SnTi2N2O (I4mm)

SnTi2N2O was modelled from HfTi2N2O (I4mm; itself made from TiN by substitution) by replacing Hf by Sn.

Method
We optimised the atoms and lattice with plane-wave PBEsol in our DFT code, keeping the symmetry. For comparison we relaxed it with the machine-learned potential MACE-MPA-0.

Computing times, on virtual CPUs of a shared Intel Xeon (Granite Rapids) server
Method | k-points | One run
PBEsol (our DFT code) | 12×12×12 | 90 s on 1 CPU
LAK (VASP) | 12×12×12 | not given
MACE-MPA-0 | n/a | under 1 s on 1 CPU
One run is the wall time to compute the 6-atom cell from scratch, at fixed geometry with those k-points, plus any analysis of its bands, orbitals and charges, which differs between methods.

An atom moved by 1.0 Å as the cell relaxed, so its bonds may not be those that it was built with. The cell's proportions changed by 41% as it relaxed. A machine-learned potential finds that this structure, once disturbed, distorts and gains at least 78 meV per atom. The density of states is a broadened average over interpolated bands, and can be 20% or more from the value at the Fermi level itself.

Structure
data_SnTi2N2O
_symmetry_space_group_name_H-M 'I4mm'
_symmetry_Int_Tables_number 107
_cell_length_a 2.94
_cell_length_b 2.94
_cell_length_c 17.609
_cell_angle_alpha 90
_cell_angle_beta 90
_cell_angle_gamma 90
loop_
_atom_site_label
_atom_site_fract_x
_atom_site_fract_y
_atom_site_fract_z
N1 0 0 0.2272
N2 0 0 0.4629
O1 0 0 0.8441
Ti1 0 0 0.9595
Ti2 0 0 0.3377
Sn1 0 0 0.6686

Properties
Property | PBEsol | MACE-MPA-0
Formation energy (eV/atom) | −1.321 | −1.262
Volume per atom (Å³) | 12.68 | 12.47
Density of states at E_F (states/eV per atom) | 0.33 | n/a
Highest phonon at Γ (cm⁻¹) | 608 | 608

It has no band gap in PBEsol, and the states at the Fermi level are mainly Ti d.

Stability
At 0 K, PBEsol finds it unstable against strain.